Relaxed structures from a DFT study of C on Te's site in Bi2Te3 (R-3m)

They can include metastable forms and reference structures, such as a clean host or a free molecule. Learned potentials proposed many of the starting structures, and made any amorphous part.

A periodic cell (Bi20CTe29), relaxed in r2SCAN+rVV10:
50
Lattice="-10.9873 3.8061 0 -2.1975 6.3435 -10.4599 -2.1975 -8.8809 -10.4599" pbc="T T T"
Bi -13.15 -0.151 -19.123
Bi -8.814 -0.035 -18.871
Te -11.032 -1.309 -17.162
Te -6.617 -1.318 -17.184
Te -3.34 -2.096 -15.673
Te -13.171 -2.428 -14.312
Te -8.687 -2.448 -14.333
Te -11.033 1.277 -14.3
Te -6.538 1.259 -14.301
Te -13.138 5.05 -14.32
C -4.208 -2.356 -13.711
Bi -6.141 -3.502 -12.913
Bi -10.926 -3.741 -12.593
Bi -4.312 -0.189 -12.649
Bi -8.799 0.039 -12.582
Bi -13.42 0.196 -12.576
Bi -10.948 3.756 -12.622
Bi -13.141 7.637 -12.585
Bi -6.555 3.779 -12.53
Te -8.755 -5.063 -10.58
Te -11.01 -1.241 -10.505
Te -13.168 2.528 -10.457
Te -8.766 2.54 -10.464
Te -4.352 2.475 -10.481
Te -6.577 6.335 -10.508
Te -4.304 -5.14 -10.353
Te -6.568 -1.242 -10.4
Te -10.956 6.377 -10.424
Bi -8.65 -2.441 -8.616
Bi -4.354 5.011 -8.508
Bi -2.212 -6.337 -8.378
Bi -4.361 -2.543 -8.354
Bi -10.963 1.241 -8.441
Bi -6.525 1.321 -8.408
Bi -8.726 5.031 -8.378
Bi -2.227 1.238 -8.341
Te -6.627 -3.833 -6.689
Te -8.774 -0.086 -6.722
Te -10.973 3.741 -6.651
Te -2.159 3.778 -6.728
Te -2.188 -3.861 -6.645
Te -4.414 -0.036 -6.617
Te -6.543 3.801 -6.632
Te -8.735 2.589 -3.862
Te -4.25 2.677 -3.901
Te -6.55 -1.238 -3.803
Te -2.151 -1.244 -3.837
Bi -2.132 1.292 -2.137
Bi -6.475 1.4 -2.105
Te -10.956 3.8 -0.066

A periodic cell (Bi38CTe56, charge -2), relaxed in r2SCAN+rVV10:
95
Lattice="-4.3949 10.1496 -10.4599 -15.3822 3.8061 0 -4.3949 12.687 10.4599" pbc="T T T"
Bi -17.573 12.683 -8.43
Bi -13.214 12.675 -8.443
Bi -8.802 12.683 -8.427
Te -15.387 11.392 -6.756
Te -4.389 7.649 -6.72
Te -11.002 11.418 -6.739
Te -6.581 11.404 -6.742
Te -17.6 15.195 -6.713
Te -13.224 15.205 -6.735
Te -8.814 15.21 -6.736
Te -6.541 6.383 -3.754
Te -17.657 10.213 -3.752
Te -10.965 6.387 -3.73
Te -13.2 10.188 -3.714
Te -8.759 10.215 -3.745
Te -6.612 13.882 -3.735
Te -15.458 14.003 -3.744
Te -11.034 13.97 -3.695
Te -17.585 17.695 -3.743
Te -8.776 17.736 -3.706
Te -13.185 17.77 -3.709
C -4.404 10.162 -3.117
Bi -6.207 9.124 -2.221
Bi -17.988 12.933 -2.214
Bi -19.789 16.038 -2.214
Bi -4.384 5.096 -2.054
Bi -13.162 5.113 -2.033
Bi -8.723 5.146 -2.046
Bi -10.922 8.933 -2.037
Bi -15.431 8.971 -2.041
Bi -13.279 12.717 -2.023
Bi -8.803 12.701 -2.029
Bi -6.556 16.411 -2.022
Bi -15.401 16.488 -2.044
Bi -10.988 16.499 -2.01
Bi -17.6 20.213 -2.029
Bi -13.179 20.302 -2.015
Bi -8.769 20.285 -2.025
Te -10.986 3.797 -0.037
Te -6.599 3.797 -0.006
Te -2.199 3.802 0
Te -13.211 7.634 -0.037
Te -8.785 7.631 -0.006
Te -15.44 11.444 0.021
Te -11.03 11.427 0.004
Te -13.198 15.227 0.024
Te -8.797 15.243 0.033
Te -19.78 18.974 0.019
Te -15.38 19.031 0.019
Te -10.983 19.032 0.01
Te -21.975 22.809 -0.011
Te -17.58 22.812 -0.012
Te -13.185 22.841 -0.003
Te -4.413 7.565 0.06
Te -6.657 11.444 0.072
Te -17.553 15.242 0.073
Bi -15.374 6.333 2.031
Bi -6.632 6.33 2.016
Bi -10.982 6.37 1.984
Bi -17.602 10.142 2.025
Bi -8.849 10.129 2.024
Bi -4.435 10.132 2.032
Bi -13.259 10.155 1.988
Bi -15.413 13.93 2.034
Bi -11.013 13.937 2.042
Bi -6.612 13.948 2.033
Bi -17.606 17.745 2.031
Bi -13.204 17.747 2.041
Bi -19.791 21.494 1.978
Bi -15.4 21.558 2.03
Bi -10.988 21.568 2.02
Bi -8.792 17.77 2.058
Te -15.386 8.848 3.742
Te -11.032 8.852 3.728
Te -6.623 8.863 3.728
Te -17.599 12.666 3.744
Te -13.184 12.653 3.743
Te -8.807 12.668 3.735
Te -19.786 16.482 3.74
Te -15.379 16.486 3.743
Te -10.986 16.479 3.735
Te -6.589 16.506 3.746
Te -17.58 20.307 3.736
Te -13.176 20.303 3.729
Te -15.383 11.386 6.743
Te -6.59 11.418 6.744
Te -17.579 15.232 6.74
Te -13.185 15.242 6.743
Te -8.791 15.222 6.734
Te -19.784 19.076 6.74
Te -11.002 11.396 6.754
Bi -15.364 13.954 8.435
Bi -10.983 13.95 8.429
Bi -6.572 13.971 8.431
Te -19.765 16.491 10.44

A periodic cell (Bi38CTe56), relaxed in r2SCAN+rVV10:
95
Lattice="-4.3949 10.1496 -10.4599 -15.3822 3.8061 0 -4.3949 12.687 10.4599" pbc="T T T"
Te -19.773 13.985 -10.332
Bi -13.163 12.75 -8.368
Bi -8.802 12.738 -8.359
Bi -6.604 9.008 -8.192
Bi -17.609 12.863 -8.169
Te -10.988 11.448 -6.677
Te -13.108 15.287 -6.727
Te -8.773 15.298 -6.73
Te -15.343 11.484 -6.601
Te -6.581 11.559 -6.625
Te -17.53 15.381 -6.619
Te -4.374 8.045 -6.145
C -4.387 9.132 -4.306
Te -8.797 10.177 -3.854
Te -17.502 9.937 -3.787
Te -15.397 14.006 -3.817
Te -6.687 6.146 -3.74
Te -11.008 6.338 -3.66
Te -13.157 10.16 -3.692
Te -10.983 14.029 -3.673
Te -6.581 14.077 -3.658
Te -17.595 17.847 -3.678
Te -13.177 17.816 -3.663
Te -8.807 17.863 -3.663
Bi -6.093 8.868 -2.802
Bi -18.04 12.685 -2.821
Bi -8.754 12.639 -2.096
Bi -4.36 5.042 -1.983
Bi -10.899 8.901 -2.032
Bi -13.218 12.719 -2.035
Bi -15.419 16.489 -2.025
Bi -11.001 16.574 -1.957
Bi -6.624 16.645 -1.959
Bi -17.511 20.386 -2.003
Bi -13.192 5.092 -1.934
Bi -8.851 5.079 -1.891
Bi -15.301 8.912 -1.937
Bi -19.783 16.734 -1.867
Bi -13.129 20.315 -1.916
Bi -8.772 20.359 -1.908
Te -4.369 7.639 -0.065
Te -6.577 3.815 0.045
Te -2.194 3.822 0.032
Te -13.146 7.64 0.026
Te -8.718 7.685 -0.029
Te -6.594 11.415 -0.032
Te -15.426 11.485 -0.024
Te -10.986 11.47 -0.026
Te -17.582 15.216 -0.022
Te -13.197 15.257 0.022
Te -19.78 19.02 -0.018
Te -15.375 19.041 0.045
Te -11.032 3.791 0.118
Te -8.797 15.326 0.12
Te -10.97 19.084 0.117
Te -17.597 22.835 0.076
Te -13.135 22.834 0.126
Te -21.992 22.878 0.121
Bi -13.276 10.218 1.942
Bi -6.532 6.408 1.959
Bi -10.856 6.453 1.994
Bi -4.414 10.135 1.969
Bi -17.609 10.209 1.955
Bi -8.818 10.158 2.045
Bi -6.611 13.809 1.989
Bi -11.055 13.915 2.046
Bi -15.431 13.968 2.018
Bi -17.576 17.66 1.995
Bi -13.194 17.775 2.049
Bi -15.351 6.419 2.094
Bi -8.792 17.585 2.11
Bi -15.43 21.569 2.097
Bi -19.808 21.668 2.205
Te -10.992 8.939 3.712
Te -6.579 8.903 3.711
Te -15.384 8.959 3.721
Te -17.604 12.705 3.713
Te -13.227 12.684 3.737
Te -8.807 12.671 3.744
Te -19.775 16.438 3.714
Te -15.391 16.489 3.745
Te -11.018 16.434 3.776
Te -6.578 16.399 3.768
Te -17.597 20.261 3.758
Te -13.216 20.304 3.805
Te -6.573 11.436 6.815
Te -15.384 11.476 6.801
Te -10.933 11.458 6.792
Te -17.584 15.249 6.822
Te -8.782 15.18 6.812
Te -19.763 19.039 6.825
Te -13.192 15.22 6.854
Bi -15.397 13.975 8.543
Bi -10.97 13.96 8.53
Bi -6.564 13.954 8.53

A periodic cell (Bi38CTe56, charge +2, atomic moments summing to 1.3 μB), relaxed in r2SCAN+rVV10:
95
Lattice="-4.3949 10.1496 -10.4599 -15.3822 3.8061 0 -4.3949 12.687 10.4599" pbc="T T T"
Bi -17.693 12.655 -8.5
Bi -13.166 12.681 -8.507
Bi -8.855 12.662 -8.449
Te -15.395 11.34 -6.823
Te -11.02 11.402 -6.756
Te -17.741 15.228 -6.768
Te -13.163 15.233 -6.796
Te -4.404 7.632 -6.716
Te -6.613 11.433 -6.747
Te -8.847 15.202 -6.723
Te -15.379 13.915 -4.775
Te -11.028 6.399 -3.744
Te -6.642 6.398 -3.724
Te -8.838 10.195 -3.695
Te -17.521 10.292 -3.706
Te -13.279 10.291 -3.723
Te -11.054 13.992 -3.695
Te -6.623 13.968 -3.679
Te -17.553 17.66 -3.658
Te -13.221 17.67 -3.675
Te -8.835 17.775 -3.721
C -15.241 13.98 -2.722
Bi -8.839 5.033 -2.088
Bi -4.36 5.184 -2.084
Bi -15.404 8.87 -2.078
Bi -11.113 8.973 -2.074
Bi -6.628 16.529 -2.052
Bi -17.497 20.283 -2.061
Bi -13.186 5.095 -2.038
Bi -8.832 12.708 -1.975
Bi -10.97 16.507 -1.986
Bi -13.187 20.25 -2.002
Bi -8.8 20.331 -2.027
Bi -6.822 8.796 -1.878
Bi -13.242 12.85 -1.93
Bi -15.321 16.289 -1.915
Bi -19.778 16.675 -1.903
Bi -17.124 12.83 -1.823
Te -8.83 7.642 -0.052
Te -19.79 18.934 -0.057
Te -10.999 3.808 -0.026
Te -6.595 3.821 -0.043
Te -2.267 3.85 -0.028
Te -13.205 7.647 -0.004
Te -4.377 7.673 -0.013
Te -15.395 18.991 0.036
Te -11.005 19.032 0.036
Te -21.995 22.828 -0.003
Te -17.589 22.791 -0.041
Te -13.197 22.822 -0.013
Te -15.4 11.401 0.07
Te -11.027 11.439 0.066
Te -6.648 11.425 0.058
Te -13.164 15.24 0.141
Te -8.802 15.232 0.06
Te -17.605 15.258 0.124
Bi -15.52 6.398 1.942
Bi -6.514 6.39 1.95
Bi -19.812 21.542 2.032
Bi -15.415 21.533 1.994
Bi -11.025 21.569 2.045
Bi -11.11 6.278 2.053
Bi -4.442 10.146 2.1
Bi -17.659 10.152 2.081
Bi -8.808 10.19 2.057
Bi -10.999 13.946 2.101
Bi -6.64 13.928 2.09
Bi -8.823 17.737 2.059
Bi -17.569 17.762 2.137
Bi -13.19 17.809 2.091
Bi -13.131 10.092 2.158
Bi -15.41 13.962 2.158
Te -15.43 8.86 3.733
Te -6.59 16.495 3.75
Te -10.982 8.812 3.782
Te -6.631 8.849 3.753
Te -17.622 12.67 3.8
Te -13.186 12.659 3.804
Te -8.787 12.662 3.807
Te -19.796 16.488 3.786
Te -15.38 16.506 3.813
Te -10.987 16.506 3.783
Te -17.594 20.331 3.756
Te -13.204 20.345 3.762
Te -15.383 11.396 6.742
Te -10.967 11.415 6.725
Te -6.63 11.414 6.75
Te -17.601 15.238 6.736
Te -13.2 15.207 6.714
Te -8.805 15.278 6.72
Te -19.796 19.04 6.715
Bi -15.391 13.933 8.419
Bi -10.963 13.975 8.429
Bi -6.629 13.983 8.402
Te -4.421 12.703 10.443

A periodic cell (Bi38CTe56, charge +4), relaxed in r2SCAN+rVV10:
95
Lattice="-4.3949 10.1496 -10.4599 -15.3822 3.8061 0 -4.3949 12.687 10.4599" pbc="T T T"
Te -19.765 13.968 -10.435
Bi -17.688 12.649 -8.473
Bi -13.14 12.674 -8.508
Bi -8.825 12.646 -8.431
Te -15.373 11.37 -6.767
Te -13.111 15.245 -6.762
Te -4.398 7.615 -6.702
Te -10.989 11.379 -6.744
Te -6.591 11.419 -6.734
Te -17.675 15.209 -6.67
Te -8.805 15.218 -6.722
Te -15.275 13.946 -4.849
Te -11.003 6.361 -3.743
Te -6.622 6.365 -3.705
Te -17.509 10.215 -3.693
Te -13.251 10.235 -3.736
Te -8.804 10.164 -3.695
Te -10.992 13.986 -3.715
Te -6.588 13.985 -3.675
Te -17.545 17.712 -3.656
Te -13.192 17.698 -3.692
Te -8.811 17.794 -3.712
C -15.261 13.989 -2.856
Bi -8.838 5.018 -2.059
Bi -4.371 5.149 -2.084
Bi -15.363 8.828 -2.056
Bi -11.076 8.932 -2.073
Bi -17.492 20.317 -2.062
Bi -13.165 5.073 -2.031
Bi -8.779 12.694 -1.976
Bi -13.148 12.805 -1.971
Bi -10.94 16.511 -1.983
Bi -6.608 16.541 -2.047
Bi -13.161 20.272 -1.998
Bi -8.776 20.33 -2.012
Bi -6.814 8.778 -1.883
Bi -15.294 16.369 -1.935
Bi -19.76 16.715 -1.884
Bi -17.14 12.757 -1.823
Te -10.978 3.809 0.013
Te -6.573 3.829 0.001
Te -2.214 3.827 0.025
Te -13.156 7.619 0.03
Te -8.812 7.644 -0.036
Te -4.334 7.651 0
Te -15.353 11.417 0.023
Te -6.616 11.43 0.047
Te -11.055 11.457 -0.012
Te -8.785 15.228 0.044
Te -19.767 18.975 -0.022
Te -15.381 18.959 -0.003
Te -10.989 19.023 0.031
Te -21.963 22.834 0.035
Te -17.579 22.809 0
Te -13.181 22.814 0.004
Te -17.571 15.221 0.057
Te -13.164 15.222 0.08
Bi -15.52 6.401 1.953
Bi -6.448 6.403 1.952
Bi -15.391 21.54 2.023
Bi -11.082 6.272 2.074
Bi -17.604 10.16 2.097
Bi -8.766 10.19 2.062
Bi -4.381 10.163 2.083
Bi -6.617 13.924 2.074
Bi -10.979 13.965 2.087
Bi -17.545 17.742 2.127
Bi -8.809 17.737 2.057
Bi -13.165 17.791 2.078
Bi -19.806 21.534 2.084
Bi -11.009 21.558 2.05
Bi -13.102 10.086 2.173
Bi -15.37 13.964 2.151
Te -6.598 8.879 3.727
Te -10.946 8.84 3.788
Te -15.393 8.861 3.755
Te -17.591 12.682 3.798
Te -13.161 12.669 3.793
Te -8.785 12.677 3.789
Te -19.773 16.483 3.775
Te -15.354 16.494 3.803
Te -10.973 16.496 3.78
Te -6.58 16.483 3.759
Te -17.576 20.291 3.755
Te -13.183 20.311 3.756
Te -15.377 11.423 6.744
Te -10.949 11.434 6.735
Te -17.586 15.23 6.741
Te -13.185 15.204 6.732
Te -8.782 15.253 6.74
Te -19.774 19.012 6.733
Te -6.599 11.416 6.756
Bi -15.379 13.942 8.431
Bi -10.96 13.966 8.448
Bi -6.607 13.964 8.418

A periodic cell (Bi38CTe56, charge -1, atomic moments summing to 0.5 μB), relaxed in r2SCAN+rVV10:
95
Lattice="-4.3949 10.1496 -10.4599 -15.3822 3.8061 0 -4.3949 12.687 10.4599" pbc="T T T"
Bi -17.575 12.68 -8.441
Bi -13.209 12.67 -8.448
Bi -8.803 12.683 -8.431
Te -15.383 11.396 -6.76
Te -6.575 11.4 -6.753
Te -4.387 7.647 -6.736
Te -10.994 11.411 -6.743
Te -17.6 15.192 -6.723
Te -13.212 15.202 -6.743
Te -8.801 15.208 -6.734
Te -17.646 10.221 -3.75
Te -10.965 6.38 -3.734
Te -6.543 6.412 -3.744
Te -13.19 10.182 -3.718
Te -8.737 10.199 -3.738
Te -6.589 13.882 -3.739
Te -15.463 13.988 -3.742
Te -11.021 13.961 -3.706
Te -17.603 17.689 -3.736
Te -8.779 17.737 -3.713
Te -13.196 17.758 -3.717
C -4.393 10.163 -2.874
Bi -6.316 9.056 -2.127
Bi -17.857 12.86 -2.137
Bi -19.781 16.187 -2.134
Bi -13.165 5.105 -2.037
Bi -8.737 5.133 -2.045
Bi -4.385 5.094 -2.041
Bi -10.932 8.921 -2.039
Bi -15.414 8.957 -2.038
Bi -13.254 12.709 -2.023
Bi -8.796 12.7 -2.027
Bi -6.556 16.431 -2.025
Bi -15.393 16.488 -2.032
Bi -10.984 16.497 -2.017
Bi -17.597 20.235 -2.029
Bi -13.179 20.302 -2.023
Bi -8.772 20.288 -2.032
Te -10.977 3.798 -0.038
Te -6.593 3.8 -0.009
Te -2.196 3.808 -0.004
Te -13.203 7.635 -0.041
Te -8.785 7.628 0.002
Te -15.423 11.441 0.019
Te -11.019 11.431 -0.003
Te -13.198 15.224 0.015
Te -8.796 15.24 0.022
Te -19.779 18.983 0.014
Te -15.384 19.025 0.01
Te -10.986 19.027 0
Te -21.972 22.807 -0.019
Te -17.579 22.811 -0.018
Te -13.186 22.839 -0.009
Te -4.399 7.581 0.051
Te -6.63 11.449 0.058
Te -17.572 15.233 0.062
Bi -15.377 6.326 2.018
Bi -6.624 6.328 2.027
Bi -10.981 6.362 1.984
Bi -17.589 10.139 2.03
Bi -8.839 10.134 2.034
Bi -4.429 10.135 2.046
Bi -13.243 10.155 1.988
Bi -15.401 13.934 2.039
Bi -11.009 13.943 2.038
Bi -6.607 13.96 2.04
Bi -13.202 17.749 2.034
Bi -17.6 17.753 2.037
Bi -8.797 17.766 2.044
Bi -19.787 21.51 1.982
Bi -15.395 21.555 2.023
Bi -10.991 21.565 2.008
Te -15.378 8.848 3.727
Te -11.02 8.859 3.721
Te -6.624 8.862 3.734
Te -17.591 12.67 3.742
Te -13.185 12.658 3.737
Te -8.806 12.68 3.734
Te -19.785 16.484 3.741
Te -15.377 16.488 3.739
Te -10.986 16.487 3.729
Te -6.589 16.509 3.74
Te -17.578 20.304 3.732
Te -13.173 20.3 3.719
Te -15.382 11.395 6.739
Te -11.002 11.402 6.746
Te -6.595 11.421 6.739
Te -17.579 15.231 6.735
Te -13.182 15.245 6.738
Te -8.793 15.235 6.732
Te -19.782 19.073 6.739
Bi -15.366 13.956 8.428
Bi -10.982 13.953 8.425
Bi -6.575 13.972 8.428
Te -19.765 16.49 10.434

A periodic cell (Bi38CTe56, charge +1, atomic moments summing to 0.5 μB), relaxed in r2SCAN+rVV10:
95
Lattice="-4.3949 10.1496 -10.4599 -15.3822 3.8061 0 -4.3949 12.687 10.4599" pbc="T T T"
Te -19.761 13.979 -10.335
Bi -13.144 12.741 -8.364
Bi -8.813 12.761 -8.369
Bi -6.656 9.015 -8.214
Bi -17.535 12.87 -8.21
Te -10.972 11.443 -6.676
Te -13.11 15.297 -6.731
Te -8.77 15.316 -6.734
Te -15.32 11.487 -6.597
Te -6.594 11.583 -6.65
Te -17.504 15.403 -6.647
Te -4.373 8.187 -6.06
C -4.376 8.959 -4.1
Te -8.768 10.152 -3.85
Te -6.661 6.125 -3.766
Te -17.521 9.941 -3.794
Te -15.399 14.015 -3.811
Te -11.013 6.339 -3.67
Te -13.16 10.173 -3.706
Te -10.974 14.033 -3.689
Te -6.576 14.088 -3.668
Te -13.173 17.817 -3.679
Te -17.582 17.855 -3.68
Te -8.805 17.858 -3.673
Bi -17.89 12.642 -2.652
Bi -6.225 8.792 -2.626
Bi -8.745 12.62 -2.137
Bi -4.341 5.008 -1.959
Bi -15.304 8.914 -1.958
Bi -10.922 8.895 -2.028
Bi -13.197 12.72 -2.037
Bi -15.412 16.506 -2.018
Bi -11.003 16.571 -1.974
Bi -6.61 16.651 -1.984
Bi -17.507 20.392 -2.011
Bi -13.202 5.088 -1.946
Bi -8.825 5.104 -1.932
Bi -13.116 20.308 -1.935
Bi -8.759 20.352 -1.921
Bi -19.776 16.78 -1.835
Te -4.367 7.636 -0.091
Te -8.71 7.691 -0.057
Te -6.58 11.415 -0.057
Te -15.431 11.493 -0.054
Te -6.585 3.826 0.034
Te -2.183 3.825 0.025
Te -13.135 7.653 0.004
Te -10.978 11.477 -0.045
Te -17.584 15.207 -0.049
Te -13.188 15.256 0.011
Te -15.374 19.05 0.031
Te -19.775 19.061 -0.003
Te -11.037 3.792 0.14
Te -8.785 15.304 0.102
Te -10.958 19.084 0.106
Te -17.581 22.849 0.074
Te -13.104 22.83 0.148
Te -21.974 22.882 0.115
Bi -13.257 10.223 1.926
Bi -6.546 6.407 1.971
Bi -10.857 6.467 1.99
Bi -4.411 10.13 1.963
Bi -17.586 10.205 1.96
Bi -8.808 10.176 2.035
Bi -6.588 13.813 1.996
Bi -11.066 13.911 2.036
Bi -15.427 13.971 2.007
Bi -8.791 17.566 2.026
Bi -17.572 17.676 1.994
Bi -13.185 17.762 2.029
Bi -15.351 6.406 2.085
Bi -15.428 21.568 2.089
Bi -19.797 21.674 2.202
Te -6.582 8.908 3.705
Te -15.373 8.968 3.703
Te -10.991 8.958 3.699
Te -17.593 12.703 3.703
Te -13.232 12.683 3.725
Te -8.799 12.685 3.73
Te -19.757 16.428 3.711
Te -10.996 16.431 3.735
Te -6.576 16.393 3.737
Te -15.384 16.488 3.729
Te -17.589 20.259 3.75
Te -13.22 20.291 3.793
Te -6.557 11.436 6.808
Te -15.377 11.49 6.782
Te -10.923 11.457 6.786
Te -17.57 15.249 6.807
Te -13.178 15.219 6.837
Te -8.766 15.177 6.806
Te -19.758 19.038 6.806
Bi -6.54 13.95 8.517
Bi -15.394 13.973 8.531
Bi -10.977 13.97 8.506

A periodic cell (Bi38CTe56, charge +3, atomic moments summing to 0.7 μB), relaxed in r2SCAN+rVV10:
95
Lattice="-4.3949 10.1496 -10.4599 -15.3822 3.8061 0 -4.3949 12.687 10.4599" pbc="T T T"
Te -19.777 13.963 -10.446
Bi -17.68 12.63 -8.48
Bi -13.158 12.667 -8.514
Bi -8.851 12.647 -8.437
Te -15.372 11.346 -6.799
Te -13.12 15.218 -6.792
Te -4.401 7.612 -6.71
Te -11.015 11.387 -6.75
Te -6.606 11.422 -6.742
Te -17.698 15.201 -6.686
Te -8.84 15.203 -6.718
Te -15.416 13.979 -4.805
Te -11.018 6.37 -3.741
Te -6.631 6.37 -3.714
Te -17.497 10.249 -3.687
Te -8.822 10.168 -3.692
Te -13.267 10.254 -3.732
Te -11.034 13.98 -3.701
Te -6.61 13.962 -3.678
Te -17.558 17.684 -3.658
Te -13.216 17.675 -3.682
Te -8.832 17.781 -3.72
C -15.31 13.999 -2.787
Bi -8.843 5.015 -2.069
Bi -4.373 5.164 -2.084
Bi -15.374 8.841 -2.054
Bi -11.095 8.943 -2.072
Bi -6.626 16.523 -2.057
Bi -17.501 20.292 -2.063
Bi -13.178 5.075 -2.032
Bi -8.808 12.694 -1.971
Bi -13.218 12.823 -1.969
Bi -10.964 16.509 -1.986
Bi -13.182 20.251 -2.002
Bi -8.793 20.324 -2.014
Bi -6.818 8.781 -1.881
Bi -15.314 16.329 -1.914
Bi -19.765 16.691 -1.883
Bi -17.156 12.763 -1.813
Te -10.991 3.803 -0.01
Te -6.577 3.813 -0.034
Te -2.23 3.822 0.017
Te -13.172 7.617 0.025
Te -8.826 7.637 -0.044
Te -4.362 7.658 -0.011
Te -6.637 11.415 0.046
Te -11.078 11.458 -0.001
Te -8.799 15.224 0.047
Te -19.786 18.954 -0.041
Te -15.393 18.978 0.023
Te -11.003 19.023 0.033
Te -21.984 22.826 0.011
Te -17.588 22.789 -0.031
Te -13.191 22.811 -0.002
Te -15.381 11.405 0.059
Te -17.602 15.244 0.103
Te -13.175 15.229 0.101
Bi -15.532 6.404 1.946
Bi -6.495 6.375 1.945
Bi -15.41 21.53 2.01
Bi -11.018 21.558 2.043
Bi -11.074 6.261 2.073
Bi -17.647 10.157 2.091
Bi -8.786 10.182 2.065
Bi -4.423 10.151 2.089
Bi -6.633 13.927 2.076
Bi -15.4 13.965 2.148
Bi -10.997 13.952 2.097
Bi -17.564 17.745 2.127
Bi -8.818 17.73 2.054
Bi -13.188 17.793 2.086
Bi -19.797 21.538 2.058
Bi -13.12 10.079 2.165
Te -15.422 8.862 3.74
Te -6.634 8.856 3.737
Te -6.59 16.483 3.749
Te -10.965 8.818 3.785
Te -17.615 12.676 3.796
Te -13.183 12.66 3.794
Te -8.797 12.668 3.792
Te -19.796 16.482 3.778
Te -15.374 16.496 3.811
Te -10.982 16.497 3.781
Te -17.587 20.308 3.762
Te -13.197 20.325 3.756
Te -15.385 11.4 6.739
Te -10.964 11.413 6.726
Te -17.6 15.229 6.739
Te -13.194 15.199 6.724
Te -8.791 15.258 6.737
Te -19.79 19.021 6.732
Te -6.619 11.408 6.753
Bi -15.391 13.928 8.423
Bi -10.966 13.957 8.434
Bi -6.621 13.957 8.417

A periodic cell (Bi20CTe29, charge +4), relaxed in HSE06:
50
Lattice="-10.9873 3.8061 0 -2.1975 6.3435 -10.4599 -2.1975 -8.8809 -10.4599" pbc="T T T"
Bi -8.889 -0.106 -18.97
Bi -13.396 -0.088 -18.86
Te -11.105 -1.368 -17.168
Te -6.729 -1.29 -17.159
Te -13.328 2.506 -17.234
Te -11.047 1.17 -15.317
Te -8.909 5.036 -14.263
Te -8.915 -2.475 -14.239
Te -13.218 -2.372 -14.235
Te -6.674 1.335 -14.191
Te -13.251 5.043 -14.212
C -10.98 1.301 -13.331
Bi -11.146 -3.851 -12.607
Bi -6.677 3.864 -12.584
Bi -13.236 7.635 -12.608
Bi -8.862 0.021 -12.45
Bi -11.02 3.694 -12.451
Bi -6.939 -3.939 -12.432
Bi -12.886 0.024 -12.313
Bi -4.465 0.272 -12.323
Te -8.883 -5.085 -10.568
Te -4.488 -5.047 -10.465
Te -11.09 -1.287 -10.468
Te -4.458 2.521 -10.505
Te -11.079 6.286 -10.512
Te -2.278 6.303 -10.482
Te -6.682 6.36 -10.466
Te -6.742 -1.219 -10.447
Te -2.263 -1.184 -10.376
Te -8.855 2.544 -10.417
Bi -2.403 -6.344 -8.509
Bi -4.335 -2.497 -8.417
Bi -8.881 4.939 -8.448
Bi -8.766 -2.498 -8.285
Bi -6.66 1.227 -8.348
Bi -11.063 1.275 -8.311
Bi -2.259 1.27 -8.29
Bi -4.523 5.123 -8.331
Te -2.308 -3.88 -6.672
Te -6.625 -3.82 -6.688
Te -6.7 3.779 -6.662
Te -8.884 -0.036 -6.596
Te -4.483 -0.05 -6.63
Te -11.079 3.762 -6.613
Te -2.339 3.825 -6.61
Te -8.847 2.559 -3.859
Te -2.264 -1.192 -3.835
Te -4.504 2.564 -3.775
Bi -6.736 1.207 -2.089
Bi -2.282 1.306 -2.088

A periodic cell (Bi20CTe29, charge +3, net moment 1 μB), relaxed in HSE06:
50
Lattice="-10.9873 3.8061 0 -2.1975 6.3435 -10.4599 -2.1975 -8.8809 -10.4599" pbc="T T T"
Bi -8.884 -0.107 -18.988
Bi -13.401 -0.108 -18.887
Te -13.359 2.508 -17.257
Te -11.121 -1.37 -17.222
Te -6.733 -1.296 -17.165
Te -11 1.239 -15.29
Te -8.908 5.017 -14.262
Te -8.934 -2.458 -14.228
Te -13.204 -2.352 -14.248
Te -6.67 1.324 -14.194
Te -13.256 5.021 -14.199
C -10.948 1.322 -13.269
Bi -11.14 -3.84 -12.618
Bi -6.674 3.856 -12.587
Bi -13.237 7.625 -12.605
Bi -6.944 -3.923 -12.42
Bi -8.901 0.073 -12.428
Bi -11.016 3.639 -12.431
Bi -12.829 0.057 -12.346
Bi -4.48 0.259 -12.325
Te -8.892 -5.085 -10.567
Te -4.502 -5.042 -10.492
Te -11.082 -1.294 -10.45
Te -4.462 2.509 -10.504
Te -11.077 6.314 -10.484
Te -2.306 6.311 -10.507
Te -6.672 6.354 -10.493
Te -6.737 -1.237 -10.417
Te -2.27 -1.191 -10.357
Te -8.848 2.524 -10.413
Bi -2.379 -6.357 -8.5
Bi -8.887 4.999 -8.451
Bi -4.343 -2.515 -8.422
Bi -8.786 -2.518 -8.278
Bi -6.667 1.214 -8.347
Bi -11.055 1.274 -8.31
Bi -2.257 1.261 -8.3
Bi -4.522 5.115 -8.334
Te -6.618 -3.854 -6.682
Te -2.304 -3.883 -6.667
Te -6.705 3.782 -6.668
Te -4.476 -0.062 -6.634
Te -8.884 -0.048 -6.588
Te -11.072 3.776 -6.62
Te -2.346 3.821 -6.611
Te -8.853 2.553 -3.858
Te -2.262 -1.195 -3.822
Te -4.517 2.579 -3.783
Bi -6.735 1.193 -2.097
Bi -2.273 1.336 -2.083
